Relaxed structures: Ag2SnSiTe4

One point defect at a time was put into Ag2SnSiTe4: Sn vacancy; Te vacancy (site 1 of 2); Ag interstitial. The perfect cell has 32 atoms. Its lattice was held, and the atoms relaxed.

Ag2SnSiTe4 (Fmm2), relaxed in r2SCAN:
{"group": "Fmm2", "cell": {"a": 8.488, "b": 10.148, "c": 11.887}, "sites": [["Ag", "8b", 0.25, 0.25, 0.0018], ["Si", "4a", 0, 0, 0.2396], ["Sn", "4a", 0, 0, 0.7793], ["Te", "8c", 0, 0.2094, 0.3495], ["Te", "8d", 0.2391, 0, 0.1076]]}

A neutral Sn vacancy in Ag2SnSiTe4 (Fmm2), 32-atom cell, relaxed in r2SCAN:
{"group": "Imm2", "cell": {"a": 10.148, "b": 16.977, "c": 11.887}, "sites": [["Ag", "8e", 0.2439, 0.1268, 0.9898], ["Ag", "8e", 0.247, 0.381, 0.0068], ["Si", "2a", 0, 0, 0.2595], ["Si", "2b", 0, 0.5, 0.25], ["Si", "4d", 0, 0.2494, 0.7657], ["Sn", "2b", 0, 0.5, 0.7234], ["Sn", "4d", 0, 0.25, 0.2262], ["Te", "4c", 0.2087, 0, 0.1448], ["Te", "4c", 0.225, 0.5, 0.1659], ["Te", "4d", 0, 0.1183, 0.3945], ["Te", "4d", 0, 0.1296, 0.8848], ["Te", "4d", 0, 0.3729, 0.8928], ["Te", "4d", 0, 0.3827, 0.3913], ["Te", "8e", 0.2075, 0.2521, 0.6462]]}

A neutral Sn vacancy in Ag2SnSiTe4 (Fmm2), 32-atom cell, relaxed in PBEsol:
{"group": "Imm2", "cell": {"a": 10.06, "b": 16.986, "c": 11.506}, "sites": [["Ag", "8e", 0.2434, 0.1259, 0.9899], ["Ag", "8e", 0.248, 0.3814, 0.0075], ["Si", "2a", 0, 0, 0.2588], ["Si", "2b", 0, 0.5, 0.2492], ["Si", "4d", 0, 0.25, 0.7649], ["Sn", "2b", 0, 0.5, 0.7225], ["Sn", "4d", 0, 0.2506, 0.2246], ["Te", "4c", 0.2122, 0, 0.1423], ["Te", "4c", 0.23, 0.5, 0.1674], ["Te", "4d", 0, 0.1184, 0.3974], ["Te", "4d", 0, 0.1277, 0.883], ["Te", "4d", 0, 0.3726, 0.8976], ["Te", "4d", 0, 0.3831, 0.3949], ["Te", "8e", 0.2107, 0.2521, 0.643]]}

A neutral Te vacancy (site 1 of 2) in Ag2SnSiTe4 (Fmm2), 32-atom cell, relaxed in r2SCAN:
31
Lattice="0 10.1475 0 8.4883 5.0738 5.9437 8.4883 5.0738 -5.9437" pbc="T T T"
Ag 7.389 7.731 -4.706
Si 8.535 15.05 -3.204
Si 12.732 10.241 -2.923
Sn 12.732 15.095 -2.862
Sn 4.244 5.037 -2.692
Sn 8.578 10.276 -2.634
Te 12.732 7.749 -2.055
Te 8.379 7.106 -2.022
Te 4.244 8.092 -1.984
Te 9.041 13.085 -1.69
Te 4.244 12.374 -1.539
Ag 10.588 7.592 -0.321
Ag 14.877 17.74 -0.321
Ag 1.743 2.599 -0.1
Ag 2.208 7.527 -0.109
Ag 6.28 7.527 -0.109
Ag 6.746 12.747 -0.1
Te 1.984 10.1 1.076
Te 6.504 10.1 1.076
Te 10.509 9.98 1.204
Te 14.956 9.98 1.204
Ag 9.588 12.805 1.238
Te 2.238 5.082 1.252
Te 6.251 5.082 1.252
Te 10.67 15.463 1.349
Te 14.795 15.463 1.349
Si 8.441 9.976 2.74
Si 12.732 15.425 2.893
Sn 8.398 5.202 3.31
Te 8.597 12.18 3.922
Te 7.935 8.011 4.253

A neutral Te vacancy (site 1 of 2) in Ag2SnSiTe4 (Fmm2), 32-atom cell, relaxed in PBEsol:
31
Lattice="0 10.0602 0 8.4928 5.0301 5.7529 8.4928 5.0301 -5.7529" pbc="T T T"
Ag 7.541 7.709 -4.533
Si 8.532 14.927 -3.135
Si 12.739 10.13 -2.763
Sn 12.739 14.905 -2.799
Sn 4.246 5.032 -2.654
Sn 8.564 10.16 -2.469
Te 12.739 7.629 -1.974
Te 8.393 7.06 -1.918
Te 4.246 7.982 -1.906
Te 9.077 12.966 -1.614
Te 4.246 12.316 -1.431
Ag 10.604 7.528 -0.292
Ag 14.874 17.589 -0.292
Ag 1.746 2.59 -0.119
Ag 2.213 7.425 -0.113
Ag 6.28 7.425 -0.113
Ag 6.747 12.651 -0.119
Te 1.982 10.002 0.965
Te 6.51 10.002 0.965
Te 10.499 9.956 1.064
Te 14.979 9.956 1.064
Te 2.242 5.024 1.232
Te 6.251 5.024 1.232
Ag 9.444 12.739 1.22
Te 10.669 15.32 1.299
Te 14.81 15.32 1.299
Si 8.453 9.896 2.618
Si 12.739 15.308 2.822
Sn 8.422 5.13 3.284
Te 8.593 12.09 3.835
Te 7.909 7.936 4.139

A neutral Ag interstitial in Ag2SnSiTe4 (Fmm2), 32-atom cell, relaxed in r2SCAN:
33
Lattice="0 10.1475 0 8.4883 5.0738 5.9437 8.4883 5.0738 -5.9437" pbc="T T T"
Si 8.601 5.184 -3.274
Si 12.525 10.074 -3.005
Sn 8.298 10.242 -2.532
Sn 12.651 15.26 -2.515
Te 3.997 2.403 -1.993
Sn 5.661 5.05 -1.837
Te 8.045 7.191 -1.776
Te 12.496 12.277 -1.8
Te 8.221 13.27 -1.793
Te 4.332 8.203 -1.654
Te 12.374 7.999 -1.594
Ag 1.944 2.637 -0.094
Ag 5.914 12.467 0.013
Ag 10.365 12.697 0.009
Ag 14.574 12.782 0.036
Ag 14.635 17.802 -0.023
Ag 10.098 7.549 0.095
Ag 2.212 7.604 0.061
Ag 7.366 7.394 1.21
Te 2.198 10.246 1.205
Te 10.26 10.163 1.219
Te 14.993 10.213 1.158
Te 2.063 5.076 1.32
Te 6.265 10.092 1.341
Te 10.535 15.185 1.337
Te 14.634 15.301 1.304
Te 6.197 4.799 1.532
Ag 12.402 11.688 2.082
Si 8.341 10.251 2.842
Si 12.609 15.338 2.874
Sn 8.47 15.074 3.518
Te 8.23 8.067 4.09
Te 8.432 12.246 4.358

A neutral Ag interstitial in Ag2SnSiTe4 (Fmm2), 32-atom cell, relaxed in PBEsol:
33
Lattice="0 10.0602 0 8.4928 5.0301 5.7529 8.4928 5.0301 -5.7529" pbc="T T T"
Si 8.584 5.173 -3.151
Si 12.514 9.978 -2.908
Sn 12.773 15.123 -2.493
Sn 8.374 10.188 -2.336
Te 3.981 2.43 -1.933
Sn 5.626 5.066 -1.723
Te 7.97 7.182 -1.663
Te 12.484 12.218 -1.744
Te 8.205 13.174 -1.675
Te 4.301 8.059 -1.555
Te 12.347 7.881 -1.52
Ag 1.922 2.588 -0.114
Ag 2.121 7.543 0.02
Ag 5.932 12.38 -0.007
Ag 10.366 12.587 0.002
Ag 14.56 12.722 0.015
Ag 14.574 17.64 0.021
Ag 10.104 7.464 0.075
Te 6.319 9.931 1.108
Te 2.177 10.146 1.133
Te 15 10.144 1.062
Te 2.039 5.028 1.24
Te 10.339 10.063 1.162
Ag 7.494 7.246 1.253
Te 10.552 15.046 1.286
Te 14.684 15.175 1.304
Te 6.212 4.723 1.509
Ag 12.506 11.628 1.886
Si 8.339 10.169 2.682
Si 12.625 15.197 2.815
Sn 8.515 14.956 3.502
Te 8.206 7.99 3.963
Te 8.346 12.131 4.251
